Trigonal Sc6Ga2BAl3N12 from first principles

Sc6Ga2BAl3N12 was built from Sc2GaAlN4 (P3m1; itself made from AlN by substitution) by replacing 33.3% of the Ga by B in an ordered pattern.

Method
We optimised the atoms and lattice with plane-wave PBEsol in VASP, keeping the symmetry. We then ran the hybrid B3LYP (VASP) on the result. For comparison we relaxed it with the machine-learned potential SevenNet-0.

Computing times, on virtual CPUs of a shared server
Method | k-points | One run
PBEsol (VASP) | 4×4×2 | 3.9 min on 1 CPU
TPSS (VASP) | 4×4×2 | 6.6 min on 2 CPUs
B3LYP (VASP) | 3×3×1 | 4.4 min on 6 CPUs
SevenNet-0 | n/a | under 1 s on 1 CPU
One run is the wall time to compute the 24-atom cell from scratch, at fixed geometry with those k-points, plus any analysis of its bands, orbitals and charges, which differs between methods.

Properties
Property | Method and value
Band gap (eV) | PBEsol gives 2.26, B3LYP gives 3.89
Formation energy (eV/atom) | PBEsol gives −1.318, SevenNet-0 gives −1.236
Volume per atom (Å³) | PBEsol gives 11.98, SevenNet-0 gives 12.23
Bulk modulus (GPa) | SevenNet-0 gives 153
Harmonic-mean electron mass (m_e) | PBEsol gives 0.339

In PBEsol the gap is indirect; the valence edge is mainly N p.

Stability
At 0 K, SevenNet-0 finds no imaginary vibration at the zone centre. Its PBEsol energy of mixing from Sc2GaAlN4 and Sc2BAlN4 in the P3m1 structure is −20 meV/atom.

Structure
Trigonal, P31m (No. 157), with a = 5.650 Å, c = 10.400 Å
N 1a (0, 0, 0.4253), 2b (1/3, 2/3, 0.4450), 3c (0, 0.2826, 0.2166), 1a (0, 0, 0.9342), 2b (1/3, 2/3, 0.9421), 3c (0, 0.3320, 0.6671)
Al 3c (0, 0.3295, 0.4859)
Sc 1a (0, 0, 0.7358), 2b (1/3, 2/3, 0.7363), 3c (0, 0.3270, 0.0122)
B 1a (0, 0, 0.2719)
Ga 2b (1/3, 2/3, 0.2603)